Relaxed structures: Sn3GeO8

One point defect at a time was put into Sn3GeO8: O vacancy (site 1 of 4); Sn vacancy (site 1 of 3). The perfect cell has 24 atoms. Its lattice was held, and the atoms relaxed.

Sn3GeO8 (Pmmm), relaxed in PBEsol (GPAW):
{"group": "Pmmm", "cell": {"a": 3.133, "b": 6.599, "c": 6.662}, "sites": [["Ge", "1f", 0.5, 0.5, 0], ["O", "2o", 0.5, 0.2061, 0], ["O", "2p", 0.5, 0.3056, 0.5], ["O", "2q", 0, 0, 0.3046], ["O", "2r", 0, 0.5, 0.1823], ["Sn", "1a", 0, 0, 0], ["Sn", "1d", 0.5, 0, 0.5], ["Sn", "1g", 0, 0.5, 0.5]]}

A neutral O vacancy (site 1 of 4) in Sn3GeO8 (Pmmm), 24-atom cell, relaxed in PBEsol (GPAW):
23
Lattice="0 -6.2665 0 -6.599 0 -0.0534 0.0539 -3.1332 -6.6615" pbc="T T T"
Sn 0.054 -3.133 -6.66
Sn 0.053 -6.266 -6.534
O -3.255 -6.266 -5.495
O -3.255 -3.133 -5.508
O 0.038 -3.133 -4.665
O 0.037 -6.266 -4.524
Sn -3.272 -6.266 -3.379
O -4.55 -4.694 -3.376
O -1.995 -4.694 -3.355
Sn -3.272 -3.133 -3.395
O -4.55 -1.572 -3.376
O -1.995 -1.572 -3.355
Sn 0.026 -4.622 -3.212
Sn 0.026 -1.644 -3.212
O 0.016 -6.266 -1.993
O -3.29 -6.266 -1.261
O -3.289 -3.133 -1.269
O -5.24 -4.678 -0.097
Ge -3.299 -4.69 -0.06
O -1.358 -4.678 -0.066
O -5.24 -1.588 -0.097
Ge -3.299 -1.576 -0.06
O -1.358 -1.588 -0.066

A neutral Sn vacancy (site 1 of 3) in Sn3GeO8 (Pmmm), 24-atom cell, spin-polarized, relaxed in PBEsol (GPAW):
{"group": "Cmmm", "cell": {"a": 6.266, "b": 13.324, "c": 6.599}, "sites": [["Ge", "4j", 0, 0.2508, 0.5], ["O", "4k", 0, 0, 0.3075], ["O", "4l", 0, 0.5, 0.3039], ["O", "8n", 0, 0.2503, 0.2099], ["O", "8p", 0.243, 0.1001, 0], ["O", "8q", 0.2499, 0.1594, 0.5], ["Sn", "2a", 0, 0, 0], ["Sn", "4e", 0.25, 0.25, 0], ["Sn", "4h", 0.2488, 0.5, 0.5]]}
